Crystal record: PtMn2 (Immm)

PtMn2 was modelled from PtNi2 (Immm; itself made from Ni by substitution) by replacing Ni by Mn.

Method
Quantum ESPRESSO relaxed the cell in PBE, with GBRV 1.5 ultrasoft PBE pseudopotentials, cutoffs of 45 Ry for the orbitals and 360 Ry for the density, and Gaussian smearing of 0.1 eV. That geometry also served for rSCAN (Quantum ESPRESSO). A copy was also relaxed with the machine-learned potential PET-OMat-S.

Computing times, on virtual CPUs of a shared server
Method | k-points | One run
PBE (Quantum ESPRESSO) | 14×14×14 | 3 min on 8 CPUs
rSCAN (Quantum ESPRESSO) | 14×14×14 | 9.6 min on 16 CPUs
PET-OMat-S | n/a | under 1 s on 1 CPU
One run is the wall time to compute the 3-atom cell from scratch, at fixed geometry with those k-points, plus any analysis of its bands, orbitals and charges, which differs between methods.

The formation energy's elemental references include antiferromagnetic fcc Mn. Bulk PtMn2 was computed with parallel spins. At its relaxed geometry under PBE, the lower of two antiparallel starts ends about 390 meV per magnetic atom lower, so the moment, gap and stability given are not the ground state's.

Structure
The crystal is orthorhombic (Immm). Its primitive cell in JSON:
{"lattice_angstrom": [[-2.8139, 0.0, 0.0], [0.0, 3.8775, 0.0], [1.4069, -1.9388, -4.0924]], "species": ["Mn", "Mn", "Pt"], "fractional": [[0.3354, 0.3354, 0.6708], [0.6646, 0.6646, 0.3292], [0.0, 0.0, 0.0]]}

Properties
Property | PBE | PET-OMat-S | rSCAN
Formation energy (eV/atom) | −0.039 | −0.167 | n/a
Spin moment per atom (μB) | 2.61 | n/a | 2.86
Volume per atom (Å³) | 14.88 | 14.36 | n/a
Bulk modulus (GPa) | n/a | 180 | n/a

It has no band gap in PBE, and the states at the Fermi level are mainly Mn d. In GPAW, PBE gives a formation energy of 0.025 eV/atom. LDA in the program VASP disagrees on the spin moment per atom, giving 0.00 μB.

Stability
At 0 K, PET-OMat-S finds no imaginary vibration in a supercell of 48 atoms.